Relaxed structures: SiC3

Hydrostatic pressure was applied to SiC3. The atoms and the lattice relaxed at each pressure.

SiC3 (Pmm2), unstable to distortion according to a learned potential, relaxed in PBE+D3(BJ):
{"group": "Pmm2", "cell": {"a": 2.804, "b": 6.432, "c": 5.144}, "sites": [["C", "1a", 0, 0, 0.6592], ["C", "1a", 0, 0, 0.9866], ["C", "1b", 0, 0.5, 0.0465], ["C", "1b", 0, 0.5, 0.3087], ["C", "1c", 0.5, 0, 0.1328], ["C", "1c", 0.5, 0, 0.5111], ["Si", "1d", 0.5, 0.5, 0.4804], ["Si", "1d", 0.5, 0.5, 0.8747]]}

SiC3 (Pmm2), at 2 GPa, relaxed in PBE+D3(BJ):
{"group": "Pmm2", "cell": {"a": 2.807, "b": 6.176, "c": 5.104}, "sites": [["C", "1a", 0, 0, 0.6571], ["C", "1a", 0, 0, 0.9856], ["C", "1b", 0, 0.5, 0.0476], ["C", "1b", 0, 0.5, 0.3108], ["C", "1c", 0.5, 0, 0.1361], ["C", "1c", 0.5, 0, 0.5045], ["Si", "1d", 0.5, 0.5, 0.4816], ["Si", "1d", 0.5, 0.5, 0.8767]]}

SiC3 (Pmm2), at 4 GPa, relaxed in PBE+D3(BJ):
{"group": "Pmm2", "cell": {"a": 2.807, "b": 5.988, "c": 5.08}, "sites": [["C", "1a", 0, 0, 0.6534], ["C", "1a", 0, 0, 0.981], ["C", "1b", 0, 0.5, 0.0517], ["C", "1b", 0, 0.5, 0.3152], ["C", "1c", 0.5, 0, 0.134], ["C", "1c", 0.5, 0, 0.4981], ["Si", "1d", 0.5, 0.5, 0.4855], ["Si", "1d", 0.5, 0.5, 0.8812]]}

SiC3 (Pmm2), at 8 GPa, relaxed in PBE+D3(BJ) (doubtful):
{"group": "Pmm2", "cell": {"a": 2.813, "b": 5.685, "c": 5.033}, "sites": [["C", "1a", 0, 0, 0.6389], ["C", "1a", 0, 0, 0.9626], ["C", "1b", 0, 0.5, 0.0678], ["C", "1b", 0, 0.5, 0.3319], ["C", "1c", 0.5, 0, 0.121], ["C", "1c", 0.5, 0, 0.478], ["Si", "1d", 0.5, 0.5, 0.5013], ["Si", "1d", 0.5, 0.5, 0.8985]]}
